Relaxed structures from a DFT study of interstitial K in Al2O3 (R-3c)

They can include metastable forms and reference structures, such as a clean host or a free molecule. Learned potentials proposed many of the starting structures, and made any amorphous part.

A periodic cell (Al32KO48, charge -3), relaxed in HSE06:
81
Lattice="-4.7595 -8.2436 0 -9.5189 0 0 -4.7595 -2.7479 -8.6638" pbc="T T T"
Al -14.286 -8.223 -8.428
Al -11.91 -4.13 -8.423
Al -9.53 -8.263 -8.26
Al -7.094 -4.134 -8.247
O -15.753 -5.907 -8.019
O -13.657 -4.223 -7.975
O -11.192 -10.655 -7.657
O -13.397 -9.565 -7.566
O -15.935 -8.432 -7.556
O -13.496 -6.756 -7.619
O -10.975 -5.464 -7.554
O -8.605 -9.649 -7.483
O -11.203 -8.246 -7.535
O -8.8 -6.745 -7.529
O -8.82 -4.213 -7.54
O -11.211 -2.671 -7.516
Al -14.459 -5.39 -6.811
Al -7.154 -6.939 -6.74
Al -11.916 -6.785 -6.675
Al -9.538 -2.705 -6.717
O -6.419 -4.333 -6.555
Al -4.88 -2.92 -6.645
Al -11.895 -9.507 -6.28
Al -16.698 -9.642 -6.177
Al -9.524 -5.491 -6.2
O -15.292 -7.024 -5.509
O -15.005 -9.724 -5.387
O -10.314 -9.578 -5.371
O -12.653 -8.068 -5.375
O -7.899 -8.148 -5.379
O -10.367 -6.89 -5.377
O -10.177 -3.975 -5.362
O -8.108 -2.607 -5.439
O -7.937 -5.678 -5.321
O -12.302 -5.588 -5.342
O -12.653 -2.632 -5.154
Al -7.065 -3.993 -4.958
Al -14.302 -8.259 -4.574
Al -9.505 -8.226 -4.52
K -4.846 -5.274 -4.536
Al -11.812 -4.058 -4.49
Al -11.831 -6.83 -4.054
Al -9.466 -2.73 -4.062
Al -4.909 -2.677 -4.091
Al -7.179 -6.851 -4.043
O -8.55 -4.085 -3.251
O -10.972 -8.185 -3.185
O -6.212 -8.233 -3.237
O -8.797 -6.973 -3.197
O -11.119 -5.371 -3.185
O -8.78 -1.227 -3.224
O -4.057 -1.203 -3.195
O -13.503 -6.974 -3.149
O -11.08 -2.839 -3.146
O -3.758 -4.074 -3.036
O -6.43 -5.57 -2.932
O -6.293 -2.68 -2.933
Al -9.458 -5.468 -2.418
Al -2.417 -1.356 -2.364
Al -7.135 -1.288 -2.342
Al -4.733 -5.494 -2.14
Al -7.08 -4.088 -2.029
Al -14.283 -8.217 -1.908
Al -9.518 -8.217 -1.87
Al -11.885 -4.1 -1.849
O -10.178 -4.298 -1.188
O -12.61 -8.314 -1.082
O -7.874 -8.309 -1.068
O -8.071 -5.468 -1.057
O -7.843 -2.645 -1.127
O -3.147 -2.582 -1.062
O -10.495 -1.335 -1.132
O -10.255 -6.763 -1.027
O -5.42 -6.768 -0.962
O -12.784 -5.482 -0.957
O -5.478 -4.238 -0.97
O -5.671 -1.284 -0.954
Al -9.521 -2.758 -0.538
Al -7.157 -6.822 -0.257
Al -11.893 -6.887 -0.156
Al -4.764 -2.716 -0.207

A periodic cell (Al32KO48, charge -2, net moment 1 μB), relaxed in HSE06:
81
Lattice="-4.7595 -8.2436 0 -9.5189 0 0 -4.7595 -2.7479 -8.6638" pbc="T T T"
Al -14.31 -8.263 -8.468
Al -11.897 -4.124 -8.388
Al -9.564 -8.23 -8.294
Al -7.036 -4.111 -8.199
O -6.317 -5.848 -7.922
O -13.51 -6.792 -7.763
O -13.595 -4.195 -7.755
O -11.208 -10.645 -7.694
O -13.411 -9.572 -7.576
O -15.948 -8.43 -7.571
O -8.625 -9.631 -7.524
O -11.227 -8.234 -7.546
O -8.816 -6.754 -7.524
O -10.95 -5.454 -7.544
O -8.743 -4.217 -7.507
O -11.199 -2.655 -7.516
Al -14.465 -5.572 -6.818
Al -7.203 -6.996 -6.715
Al -11.958 -6.758 -6.689
Al -4.852 -2.772 -6.708
Al -9.52 -2.718 -6.715
O -6.067 -4.178 -6.427
Al -11.917 -9.492 -6.304
Al -16.71 -9.694 -6.206
Al -9.518 -5.507 -6.184
O -15.353 -7.069 -5.458
O -15.04 -9.751 -5.381
O -10.301 -9.673 -5.44
O -7.92 -8.218 -5.393
O -12.671 -8.055 -5.392
O -10.335 -6.932 -5.374
O -7.863 -5.642 -5.368
O -10.154 -3.969 -5.363
O -12.874 -2.845 -5.407
O -8.075 -2.611 -5.437
O -12.179 -5.566 -5.316
Al -6.997 -3.975 -4.898
Al -14.315 -8.273 -4.563
K -4.741 -5.297 -4.583
Al -9.515 -8.288 -4.543
Al -11.788 -4.049 -4.493
Al -11.798 -6.829 -4.054
Al -9.453 -2.727 -4.068
Al -7.172 -6.858 -4.04
Al -4.964 -2.724 -3.919
O -10.972 -8.212 -3.199
O -6.222 -8.237 -3.208
O -8.8 -6.98 -3.22
O -11.118 -5.36 -3.161
O -8.547 -4.073 -3.245
O -11.124 -2.805 -3.219
O -8.797 -1.223 -3.218
O -4.053 -1.243 -3.221
O -13.501 -6.973 -3.149
O -6.426 -5.511 -3.009
O -3.759 -4.042 -3.034
O -6.369 -2.656 -2.868
Al -9.463 -5.46 -2.43
Al -2.418 -1.352 -2.332
Al -7.174 -1.253 -2.305
Al -4.745 -5.47 -2.17
Al -7.107 -4.076 -1.985
Al -14.302 -8.197 -1.909
Al -9.522 -8.215 -1.883
Al -11.898 -4.099 -1.849
O -10.21 -4.26 -1.18
O -12.64 -8.311 -1.056
O -7.881 -8.307 -1.092
O -10.271 -6.757 -1.051
O -8.082 -5.482 -1.102
O -7.863 -2.6 -1.068
O -3.132 -2.581 -1.064
O -10.464 -1.337 -1.078
O -5.452 -6.738 -0.997
O -12.805 -5.473 -0.971
O -5.486 -4.217 -0.98
O -5.658 -1.265 -0.933
Al -9.514 -2.76 -0.497
Al -7.173 -6.821 -0.286
Al -11.91 -6.871 -0.179
Al -4.741 -2.699 -0.195

A periodic cell (Al32KO48, net moment 1 μB), relaxed in HSE06:
81
Lattice="-4.7595 -8.2436 0 -9.5189 0 0 -4.7595 -2.7479 -8.6638" pbc="T T T"
Al -14.297 -8.243 -8.428
Al -11.887 -4.107 -8.428
Al -7.156 -4.089 -8.428
Al -9.527 -8.227 -8.267
O -13.378 -9.596 -7.569
O -8.602 -9.614 -7.553
O -15.949 -8.368 -7.601
O -11.19 -8.334 -7.552
O -13.525 -6.738 -7.649
O -8.788 -6.732 -7.553
O -10.952 -5.475 -7.6
O -6.239 -5.509 -7.649
O -13.575 -4.19 -7.648
O -8.786 -4.208 -7.568
O -11.176 -2.633 -7.569
O -6.439 -2.593 -7.601
Al -7.146 -6.89 -6.731
Al -11.876 -6.835 -6.731
Al -9.526 -2.732 -6.731
Al -4.799 -2.714 -6.731
Al -14.287 -5.479 -6.575
Al -16.671 -9.613 -6.244
Al -11.915 -9.592 -6.244
Al -9.515 -5.478 -6.243
O -15.298 -7.075 -5.498
O -12.398 -5.559 -5.498
O -5.645 -3.808 -5.5
O -15.031 -9.752 -5.409
O -10.26 -9.659 -5.412
O -7.922 -8.15 -5.412
O -12.639 -8.1 -5.42
O -10.398 -6.878 -5.411
O -7.86 -5.599 -5.419
O -10.215 -3.99 -5.408
O -12.842 -2.743 -5.42
O -8.094 -2.699 -5.409
Al -14.28 -8.307 -4.565
Al -9.527 -8.228 -4.561
Al -11.841 -4.061 -4.565
Al -7.219 -4.072 -4.565
K -4.767 -5.479 -4.325
Al -11.835 -6.888 -4.086
Al -7.213 -6.898 -4.086
Al -9.527 -2.731 -4.091
Al -4.773 -2.652 -4.086
O -10.96 -8.261 -3.243
O -6.211 -8.217 -3.232
O -13.409 -7.153 -3.152
O -8.838 -6.969 -3.243
O -11.194 -5.36 -3.232
O -6.656 -5.4 -3.154
O -8.656 -4.082 -3.24
O -3.755 -3.882 -3.155
O -6.414 -2.86 -3.232
O -11.131 -2.809 -3.24
O -8.793 -1.301 -3.24
O -4.022 -1.207 -3.243
Al -9.538 -5.482 -2.409
Al -7.139 -1.368 -2.408
Al -2.383 -1.347 -2.408
Al -4.767 -5.482 -2.075
Al -14.254 -8.246 -1.921
Al -9.527 -8.228 -1.921
Al -11.908 -4.07 -1.921
Al -7.178 -4.125 -1.92
O -12.615 -8.367 -1.051
O -7.877 -8.326 -1.083
O -10.268 -6.752 -1.083
O -8.102 -5.485 -1.051
O -10.266 -4.228 -1.099
O -7.864 -2.626 -1.099
O -3.105 -2.591 -1.051
O -5.676 -1.364 -1.083
O -10.452 -1.345 -1.099
O -5.479 -6.771 -1.003
O -12.814 -5.451 -1.002
O -5.529 -4.222 -1.002
Al -9.527 -2.732 -0.384
Al -11.898 -6.871 -0.224
Al -7.166 -6.853 -0.224
Al -4.757 -2.716 -0.223

A periodic cell (Al32KO48, charge +1), relaxed in DD-RSH-CAM:
81
Lattice="-4.7595 -8.2436 0 -9.5189 0 0 -4.7595 -2.7479 -8.6638" pbc="T T T"
Al -14.296 -8.244 -8.434
Al -11.888 -4.106 -8.434
Al -7.156 -4.089 -8.434
Al -9.526 -8.227 -8.244
O -13.525 -6.731 -7.677
O -6.231 -5.512 -7.677
O -13.579 -4.197 -7.672
O -13.376 -9.589 -7.562
O -15.948 -8.376 -7.6
O -10.947 -5.47 -7.599
O -8.78 -4.213 -7.561
O -11.184 -2.636 -7.562
O -6.446 -2.59 -7.601
O -8.602 -9.617 -7.522
O -11.19 -8.334 -7.523
O -8.787 -6.731 -7.522
Al -7.129 -6.89 -6.745
Al -11.882 -6.823 -6.746
Al -9.527 -2.732 -6.742
Al -4.808 -2.73 -6.746
Al -14.287 -5.485 -6.608
Al -16.683 -9.623 -6.243
Al -11.916 -9.578 -6.245
Al -9.501 -5.483 -6.243
O -15.198 -6.986 -5.598
O -12.522 -5.53 -5.583
O -5.618 -3.931 -5.597
O -15.042 -9.757 -5.412
O -10.256 -9.701 -5.395
O -12.647 -8.083 -5.38
O -7.885 -8.125 -5.394
O -10.435 -6.859 -5.395
O -7.836 -5.601 -5.377
O -10.206 -3.997 -5.412
O -12.854 -2.763 -5.377
O -8.095 -2.687 -5.413
Al -14.31 -8.317 -4.605
Al -9.528 -8.228 -4.569
Al -11.815 -4.084 -4.599
Al -7.215 -4.037 -4.603
K -4.776 -5.474 -4.326
Al -11.843 -6.917 -4.053
Al -9.528 -2.73 -4.083
Al -7.241 -6.876 -4.044
Al -4.741 -2.639 -4.048
O -6.2 -8.197 -3.275
O -11.214 -5.359 -3.272
O -8.617 -4.1 -3.258
O -6.404 -2.879 -3.274
O -11.167 -2.833 -3.256
O -8.797 -1.257 -3.257
O -10.961 -8.27 -3.24
O -8.85 -6.963 -3.238
O -4.013 -1.201 -3.239
O -13.441 -7.024 -3.062
O -6.534 -5.439 -3.056
O -3.847 -3.974 -3.06
Al -9.552 -5.475 -2.408
Al -7.137 -1.381 -2.409
Al -2.372 -1.337 -2.407
Al -4.765 -5.482 -2.043
Al -14.246 -8.231 -1.908
Al -9.528 -8.227 -1.91
Al -11.923 -4.069 -1.905
Al -7.17 -4.139 -1.905
O -12.609 -8.369 -1.052
O -7.87 -8.324 -1.09
O -10.273 -6.747 -1.089
O -8.108 -5.489 -1.051
O -10.266 -4.228 -1.129
O -7.863 -2.626 -1.13
O -3.106 -2.584 -1.051
O -5.678 -1.371 -1.089
O -10.451 -1.344 -1.129
O -5.472 -6.766 -0.978
O -12.822 -5.449 -0.976
O -5.526 -4.23 -0.976
Al -9.526 -2.732 -0.408
Al -11.897 -6.871 -0.217
Al -7.166 -6.854 -0.218
Al -4.758 -2.716 -0.217

A periodic cell (Al32KO48, net moment 1 μB), relaxed in DD-RSH-CAM:
81
Lattice="-4.7595 -8.2436 0 -9.5189 0 0 -4.7595 -2.7479 -8.6638" pbc="T T T"
Al -14.295 -8.244 -8.431
Al -11.888 -4.105 -8.43
Al -7.157 -4.09 -8.431
Al -9.527 -8.227 -8.259
O -13.375 -9.596 -7.57
O -15.949 -8.369 -7.6
O -13.529 -6.734 -7.649
O -10.951 -5.474 -7.6
O -6.235 -5.507 -7.649
O -13.576 -4.194 -7.648
O -8.787 -4.21 -7.57
O -11.178 -2.631 -7.57
O -6.44 -2.592 -7.6
O -8.602 -9.614 -7.55
O -11.189 -8.334 -7.549
O -8.789 -6.733 -7.549
Al -7.146 -6.892 -6.724
Al -11.874 -6.834 -6.724
Al -9.526 -2.732 -6.73
Al -4.801 -2.714 -6.724
Al -14.288 -5.478 -6.59
Al -16.672 -9.613 -6.243
Al -11.914 -9.592 -6.243
Al -9.515 -5.479 -6.243
O -15.309 -7.078 -5.486
O -12.39 -5.568 -5.486
O -5.642 -3.798 -5.49
O -15.03 -9.755 -5.411
O -10.259 -9.657 -5.408
O -12.637 -8.103 -5.42
O -7.924 -8.15 -5.408
O -10.397 -6.88 -5.408
O -7.863 -5.6 -5.419
O -10.214 -3.988 -5.411
O -12.841 -2.74 -5.42
O -8.097 -2.699 -5.411
Al -14.284 -8.311 -4.568
Al -9.526 -8.228 -4.559
Al -11.836 -4.062 -4.567
Al -7.221 -4.067 -4.568
K -4.767 -5.479 -4.325
Al -11.833 -6.893 -4.084
Al -7.218 -6.897 -4.084
Al -9.527 -2.731 -4.092
Al -4.77 -2.648 -4.084
O -10.957 -8.261 -3.241
O -6.212 -8.219 -3.232
O -13.412 -7.163 -3.163
O -8.84 -6.972 -3.241
O -11.19 -5.36 -3.232
O -6.664 -5.391 -3.165
O -8.656 -4.079 -3.244
O -3.743 -3.88 -3.167
O -6.416 -2.857 -3.232
O -11.128 -2.809 -3.243
O -8.795 -1.303 -3.243
O -4.024 -1.205 -3.241
Al -9.539 -5.481 -2.409
Al -7.14 -1.368 -2.409
Al -2.382 -1.347 -2.409
Al -4.767 -5.482 -2.059
Al -14.253 -8.246 -1.928
Al -9.527 -8.228 -1.921
Al -11.908 -4.068 -1.928
Al -7.18 -4.126 -1.927
O -12.614 -8.368 -1.052
O -7.876 -8.329 -1.082
O -10.266 -6.75 -1.082
O -8.103 -5.485 -1.052
O -10.265 -4.227 -1.102
O -7.865 -2.626 -1.103
O -3.104 -2.59 -1.052
O -5.679 -1.364 -1.081
O -10.451 -1.346 -1.102
O -5.478 -6.766 -1.003
O -12.819 -5.453 -1.002
O -5.525 -4.225 -1.002
Al -9.527 -2.733 -0.392
Al -11.897 -6.87 -0.221
Al -7.166 -6.855 -0.221
Al -4.759 -2.716 -0.221

A periodic cell (Al32KO48, charge -1), relaxed in DD-RSH-CAM:
81
Lattice="-4.7595 -8.2436 0 -9.5189 0 0 -4.7595 -2.7479 -8.6638" pbc="T T T"
Al -14.289 -8.263 -8.455
Al -11.879 -4.137 -8.382
Al -7.088 -4.11 -8.353
Al -9.532 -8.233 -8.28
O -6.27 -5.75 -7.889
O -13.497 -6.799 -7.652
O -13.535 -4.263 -7.676
O -6.455 -2.489 -7.68
O -13.392 -9.585 -7.585
O -15.939 -8.417 -7.584
O -10.917 -5.472 -7.553
O -8.609 -9.631 -7.512
O -11.195 -8.294 -7.541
O -8.783 -6.756 -7.507
O -8.721 -4.227 -7.508
O -11.197 -2.646 -7.519
Al -7.157 -6.976 -6.735
Al -11.864 -6.816 -6.721
Al -14.409 -5.598 -6.743
Al -4.809 -2.774 -6.727
Al -9.524 -2.719 -6.732
Al -11.91 -9.527 -6.301
O -5.86 -4.189 -6.281
Al -16.704 -9.684 -6.207
Al -9.478 -5.498 -6.211
O -15.199 -6.986 -5.593
O -12.409 -5.594 -5.466
O -8.101 -2.633 -5.464
O -15.04 -9.749 -5.389
O -10.288 -9.672 -5.437
O -7.873 -8.163 -5.381
O -12.641 -8.089 -5.389
O -10.381 -6.886 -5.387
O -7.817 -5.626 -5.367
O -10.179 -3.992 -5.386
O -12.873 -2.844 -5.422
Al -7.016 -3.954 -4.948
Al -14.303 -8.275 -4.595
Al -9.519 -8.259 -4.558
Al -11.814 -4.074 -4.557
K -4.832 -5.228 -4.513
Al -11.853 -6.854 -4.084
Al -9.479 -2.74 -4.064
Al -7.209 -6.831 -3.993
Al -5.038 -2.677 -3.864
O -6.221 -8.216 -3.261
O -10.988 -8.209 -3.205
O -13.523 -6.964 -3.171
O -8.83 -6.96 -3.228
O -11.165 -5.358 -3.248
O -8.586 -4.071 -3.215
O -11.161 -2.822 -3.247
O -8.811 -1.224 -3.231
O -4.066 -1.219 -3.231
O -3.805 -4.059 -3
O -6.424 -5.54 -2.948
O -6.343 -2.637 -2.743
Al -9.51 -5.451 -2.423
Al -2.421 -1.349 -2.39
Al -7.205 -1.24 -2.294
Al -4.752 -5.488 -2.108
Al -7.13 -4.076 -1.974
Al -14.303 -8.197 -1.931
Al -9.536 -8.209 -1.883
Al -11.919 -4.096 -1.874
O -10.24 -4.254 -1.165
O -7.87 -8.311 -1.116
O -10.273 -6.741 -1.066
O -8.099 -5.475 -1.065
O -3.127 -2.569 -1.069
O -10.464 -1.334 -1.113
O -12.653 -8.318 -1.049
O -5.442 -6.77 -0.973
O -12.799 -5.484 -0.968
O -7.891 -2.608 -1.038
O -5.482 -4.244 -0.935
O -5.647 -1.239 -0.898
Al -9.54 -2.748 -0.472
Al -7.162 -6.838 -0.275
Al -11.897 -6.873 -0.182
Al -4.752 -2.703 -0.21

A periodic cell (Al32KO48, charge -2, net moment 1 μB), relaxed in DD-RSH-CAM:
81
Lattice="-4.7595 -8.2436 0 -9.5189 0 0 -4.7595 -2.7479 -8.6638" pbc="T T T"
Al -14.312 -8.268 -8.473
Al -11.886 -4.121 -8.393
Al -9.572 -8.217 -8.286
Al -7.032 -4.114 -8.197
O -6.319 -5.828 -7.903
O -13.523 -6.786 -7.799
O -13.583 -4.191 -7.767
O -11.219 -10.646 -7.698
O -13.412 -9.569 -7.579
O -15.95 -8.425 -7.57
O -8.627 -9.628 -7.529
O -11.231 -8.229 -7.533
O -8.81 -6.751 -7.513
O -10.954 -5.453 -7.535
O -8.734 -4.219 -7.505
O -11.201 -2.649 -7.516
Al -14.44 -5.546 -6.856
Al -7.193 -7.002 -6.7
Al -11.984 -6.746 -6.683
Al -9.521 -2.714 -6.717
Al -4.841 -2.746 -6.734
O -6.011 -4.153 -6.429
Al -11.92 -9.48 -6.312
Al -16.708 -9.697 -6.207
Al -9.52 -5.518 -6.18
O -8.077 -2.614 -5.456
O -15.038 -9.759 -5.38
O -10.306 -9.682 -5.445
O -7.931 -8.228 -5.402
O -12.678 -8.051 -5.397
O -15.378 -7.085 -5.414
O -10.327 -6.933 -5.359
O -7.851 -5.629 -5.373
O -10.147 -3.97 -5.364
O -12.875 -2.852 -5.424
O -12.171 -5.569 -5.287
Al -6.997 -3.972 -4.958
Al -14.322 -8.281 -4.563
K -4.751 -5.298 -4.601
Al -9.512 -8.295 -4.55
Al -11.783 -4.046 -4.501
Al -9.453 -2.735 -4.067
Al -7.162 -6.858 -4.02
Al -11.789 -6.825 -4.043
Al -4.986 -2.731 -3.896
O -10.971 -8.214 -3.194
O -6.222 -8.248 -3.197
O -8.794 -6.979 -3.219
O -8.559 -4.066 -3.221
O -11.136 -2.814 -3.231
O -8.798 -1.225 -3.226
O -4.061 -1.248 -3.226
O -13.511 -6.972 -3.146
O -11.116 -5.362 -3.149
O -6.407 -5.521 -2.988
O -3.772 -4.063 -3.031
O -6.348 -2.646 -2.828
Al -9.464 -5.458 -2.424
Al -2.423 -1.357 -2.33
Al -7.18 -1.25 -2.301
Al -4.748 -5.48 -2.156
Al -7.102 -4.077 -1.999
Al -14.303 -8.193 -1.913
Al -9.523 -8.213 -1.884
Al -11.907 -4.111 -1.856
O -10.225 -4.26 -1.177
O -12.635 -8.31 -1.06
O -7.884 -8.311 -1.101
O -8.089 -5.489 -1.104
O -7.859 -2.595 -1.074
O -3.132 -2.588 -1.073
O -10.465 -1.343 -1.085
O -10.271 -6.757 -1.046
O -5.452 -6.741 -0.985
O -12.809 -5.477 -0.97
O -5.481 -4.222 -0.965
O -5.653 -1.258 -0.918
Al -9.51 -2.768 -0.531
Al -7.178 -6.829 -0.296
Al -11.911 -6.864 -0.179
Al -4.736 -2.697 -0.194

A periodic cell (Al32KO48, charge -3), relaxed in DD-RSH-CAM:
81
Lattice="-4.7595 -8.2436 0 -9.5189 0 0 -4.7595 -2.7479 -8.6638" pbc="T T T"
Al -14.278 -8.213 -8.416
Al -11.903 -4.132 -8.43
Al -9.54 -8.249 -8.262
Al -7.112 -4.139 -8.263
O -13.664 -4.225 -8.052
O -15.747 -5.901 -8.011
O -11.201 -10.632 -7.666
O -13.4 -9.56 -7.559
O -15.937 -8.438 -7.552
O -13.501 -6.753 -7.58
O -8.614 -9.65 -7.484
O -11.199 -8.237 -7.515
O -8.794 -6.745 -7.52
O -10.978 -5.465 -7.546
O -8.825 -4.218 -7.539
O -11.218 -2.668 -7.513
Al -14.442 -5.317 -6.879
Al -7.139 -6.957 -6.735
Al -11.923 -6.779 -6.658
Al -4.887 -2.866 -6.695
Al -9.542 -2.706 -6.712
O -6.405 -4.3 -6.593
Al -11.904 -9.492 -6.283
Al -16.703 -9.651 -6.161
Al -9.521 -5.502 -6.195
O -15.335 -7.062 -5.457
O -8.112 -2.611 -5.451
O -15.007 -9.738 -5.383
O -10.318 -9.592 -5.365
O -7.917 -8.158 -5.385
O -12.655 -8.068 -5.364
O -10.352 -6.894 -5.363
O -10.169 -3.979 -5.356
O -7.918 -5.667 -5.33
O -12.266 -5.597 -5.305
O -12.651 -2.63 -5.128
Al -7.065 -3.998 -5.021
Al -14.308 -8.274 -4.571
K -4.831 -5.304 -4.572
Al -9.503 -8.23 -4.516
Al -11.805 -4.056 -4.486
Al -9.461 -2.743 -4.059
Al -4.929 -2.668 -4.084
Al -7.17 -6.857 -4.041
Al -11.818 -6.827 -4.033
O -10.967 -8.187 -3.178
O -6.217 -8.238 -3.225
O -8.787 -6.97 -3.193
O -11.108 -5.378 -3.16
O -8.557 -4.083 -3.228
O -8.783 -1.232 -3.226
O -4.059 -1.194 -3.187
O -13.509 -6.978 -3.144
O -11.081 -2.855 -3.143
O -3.758 -4.111 -3.033
O -6.413 -5.55 -2.945
O -6.284 -2.669 -2.92
Al -9.451 -5.47 -2.401
Al -2.421 -1.362 -2.365
Al -7.139 -1.286 -2.341
Al -4.731 -5.492 -2.141
Al -7.076 -4.08 -2.046
Al -14.287 -8.207 -1.913
Al -9.52 -8.215 -1.865
Al -11.886 -4.119 -1.854
O -10.177 -4.3 -1.175
O -10.51 -1.334 -1.155
O -12.603 -8.313 -1.092
O -7.882 -8.316 -1.06
O -8.069 -5.473 -1.051
O -7.842 -2.65 -1.142
O -3.148 -2.589 -1.061
O -10.248 -6.765 -1.016
O -5.43 -6.759 -0.969
O -5.47 -4.239 -0.964
O -12.787 -5.49 -0.95
O -5.673 -1.285 -0.945
Al -9.53 -2.744 -0.589
Al -7.163 -6.826 -0.263
Al -11.887 -6.885 -0.153
Al -4.766 -2.717 -0.205

A periodic cell (Al32KO48, net moment 1 μB), relaxed in DD-RSH-CAM:
81
Lattice="-4.7595 -8.2436 0 -9.5189 0 0 -4.7595 -2.7479 -8.6638" pbc="T T T"
Al -14.289 -8.257 -8.44
Al -11.879 -4.095 -8.44
Al -7.17 -4.089 -8.44
Al -9.526 -8.228 -8.287
O -13.491 -6.754 -7.72
O -6.266 -5.531 -7.722
O -13.579 -4.155 -7.72
O -13.372 -9.593 -7.564
O -15.943 -8.367 -7.598
O -10.956 -5.472 -7.598
O -8.784 -4.214 -7.563
O -11.181 -2.632 -7.564
O -6.439 -2.6 -7.598
O -8.606 -9.617 -7.545
O -11.188 -8.33 -7.544
O -8.783 -6.736 -7.545
Al -14.284 -5.482 -6.789
Al -7.143 -6.909 -6.706
Al -11.859 -6.826 -6.705
Al -9.526 -2.733 -6.727
Al -4.815 -2.708 -6.705
Al -16.689 -9.627 -6.234
Al -11.915 -9.571 -6.233
Al -9.494 -5.488 -6.233
O -15.047 -9.778 -5.4
O -10.268 -9.619 -5.408
O -7.95 -8.177 -5.408
O -12.657 -8.082 -5.397
O -15.379 -7.164 -5.41
O -10.36 -6.889 -5.408
O -12.281 -5.589 -5.408
O -7.832 -5.593 -5.396
O -10.187 -3.992 -5.4
O -5.68 -3.688 -5.407
O -12.85 -2.77 -5.397
O -8.107 -2.674 -5.4
Al -14.313 -8.328 -4.569
Al -9.526 -8.228 -4.556
Al -11.807 -4.08 -4.567
Al -7.22 -4.033 -4.566
K -14.287 -5.478 -4.489
Al -11.83 -6.858 -4.072
Al -7.188 -6.918 -4.073
Al -9.527 -2.732 -4.088
Al -4.803 -2.663 -4.072
O -10.967 -8.235 -3.227
O -6.222 -8.241 -3.2
O -8.812 -6.975 -3.228
O -11.167 -5.358 -3.199
O -8.617 -4.093 -3.245
O -11.16 -2.837 -3.245
O -6.43 -2.838 -3.197
O -8.803 -1.262 -3.245
O -4.04 -1.227 -3.228
O -13.476 -7.031 -3.107
O -6.518 -5.403 -3.107
O -3.825 -4.002 -3.108
Al -9.523 -5.488 -2.404
Al -7.141 -1.351 -2.404
Al -2.395 -1.357 -2.404
Al -4.766 -5.481 -2.149
Al -14.269 -8.22 -1.915
Al -9.527 -8.228 -1.908
Al -11.922 -4.095 -1.914
Al -7.148 -4.125 -1.913
O -12.609 -8.354 -1.071
O -7.881 -8.334 -1.068
O -10.259 -6.752 -1.068
O -8.093 -5.496 -1.07
O -10.259 -4.237 -1.128
O -7.859 -2.617 -1.128
O -3.118 -2.593 -1.07
O -5.68 -1.357 -1.067
O -10.462 -1.346 -1.129
O -5.485 -6.752 -1.011
O -12.827 -5.466 -1.01
O -5.508 -4.226 -1.01
Al -9.527 -2.732 -0.51
Al -11.901 -6.865 -0.215
Al -7.158 -6.854 -0.215
Al -4.76 -2.723 -0.215
